Relaxed structures: Nb5Ge3

Hydrostatic pressure was applied to Nb5Ge3. The atoms and the lattice relaxed at each pressure.

Nb5Ge3 (I4/mcm), relaxed in HSEsol:
{"group": "I4/mcm", "cell": {"a": 6.617, "c": 11.893}, "sites": [["Ge", "4a", 0, 0, 0.25], ["Ge", "8h", 0.1341, 0.3659, 0], ["Nb", "4c", 0, 0, 0], ["Nb", "16l", 0.1635, 0.3365, 0.3482]]}

Nb5Ge3 (I4/mcm), at 5 GPa, relaxed in r2SCAN:
{"group": "I4/mcm", "cell": {"a": 6.634, "c": 11.921}, "sites": [["Ge", "4a", 0, 0, 0.25], ["Ge", "8h", 0.1342, 0.3658, 0], ["Nb", "4c", 0, 0, 0], ["Nb", "16l", 0.1631, 0.3369, 0.3479]]}

Nb5Ge3 (I4/mcm), at 5 GPa, relaxed in PBEsol:
{"group": "I4/mcm", "cell": {"a": 6.592, "c": 11.833}, "sites": [["Ge", "4a", 0, 0, 0.25], ["Ge", "8h", 0.1347, 0.3653, 0], ["Nb", "4c", 0, 0, 0], ["Nb", "16l", 0.1628, 0.3372, 0.3477]]}

Nb5Ge3 (I4/mcm), at 5 GPa, relaxed in HSE06:
{"group": "I4/mcm", "cell": {"a": 6.609, "c": 11.871}, "sites": [["Ge", "4a", 0, 0, 0.25], ["Ge", "8h", 0.1341, 0.3659, 0], ["Nb", "4c", 0, 0, 0], ["Nb", "16l", 0.1634, 0.3366, 0.348]]}

Nb5Ge3 (I4/mcm), at 5 GPa, relaxed in HSEsol:
{"group": "I4/mcm", "cell": {"a": 6.57, "c": 11.796}, "sites": [["Ge", "4a", 0, 0, 0.25], ["Ge", "8h", 0.134, 0.366, 0], ["Nb", "4c", 0, 0, 0], ["Nb", "16l", 0.1634, 0.3366, 0.348]]}

Nb5Ge3 (I4/mcm), at 10 GPa, relaxed in r2SCAN:
{"group": "I4/mcm", "cell": {"a": 6.587, "c": 11.821}, "sites": [["Ge", "4a", 0, 0, 0.25], ["Ge", "8h", 0.1341, 0.3659, 0], ["Nb", "4c", 0, 0, 0], ["Nb", "16l", 0.163, 0.337, 0.3478]]}

Nb5Ge3 (I4/mcm), at 10 GPa, relaxed in PBEsol:
{"group": "I4/mcm", "cell": {"a": 6.547, "c": 11.736}, "sites": [["Ge", "4a", 0, 0, 0.25], ["Ge", "8h", 0.1346, 0.3654, 0], ["Nb", "4c", 0, 0, 0], ["Nb", "16l", 0.1627, 0.3373, 0.3475]]}

Nb5Ge3 (I4/mcm), at 10 GPa, relaxed in HSE06:
{"group": "I4/mcm", "cell": {"a": 6.564, "c": 11.778}, "sites": [["Ge", "4a", 0, 0, 0.25], ["Ge", "8h", 0.1341, 0.3659, 0], ["Nb", "4c", 0, 0, 0], ["Nb", "16l", 0.1633, 0.3367, 0.3478]]}

Nb5Ge3 (I4/mcm), at 10 GPa, relaxed in HSEsol:
{"group": "I4/mcm", "cell": {"a": 6.527, "c": 11.707}, "sites": [["Ge", "4a", 0, 0, 0.25], ["Ge", "8h", 0.134, 0.366, 0], ["Nb", "4c", 0, 0, 0], ["Nb", "16l", 0.1633, 0.3367, 0.3479]]}

Nb5Ge3 (I4/mcm), at 15 GPa, relaxed in r2SCAN:
{"group": "I4/mcm", "cell": {"a": 6.545, "c": 11.731}, "sites": [["Ge", "4a", 0, 0, 0.25], ["Ge", "8h", 0.1341, 0.3659, 0], ["Nb", "4c", 0, 0, 0], ["Nb", "16l", 0.163, 0.337, 0.3476]]}

Nb5Ge3 (I4/mcm), at 15 GPa, relaxed in PBEsol:
{"group": "I4/mcm", "cell": {"a": 6.507, "c": 11.645}, "sites": [["Ge", "4a", 0, 0, 0.25], ["Ge", "8h", 0.1346, 0.3654, 0], ["Nb", "4c", 0, 0, 0], ["Nb", "16l", 0.1626, 0.3374, 0.3474]]}

Nb5Ge3 (I4/mcm), at 15 GPa, relaxed in HSE06:
{"group": "I4/mcm", "cell": {"a": 6.523, "c": 11.693}, "sites": [["Ge", "4a", 0, 0, 0.25], ["Ge", "8h", 0.134, 0.366, 0], ["Nb", "4c", 0, 0, 0], ["Nb", "16l", 0.1632, 0.3368, 0.3477]]}

Nb5Ge3 (I4/mcm), at 15 GPa, relaxed in HSEsol:
{"group": "I4/mcm", "cell": {"a": 6.488, "c": 11.625}, "sites": [["Ge", "4a", 0, 0, 0.25], ["Ge", "8h", 0.1339, 0.3661, 0], ["Nb", "4c", 0, 0, 0], ["Nb", "16l", 0.1632, 0.3368, 0.3478]]}
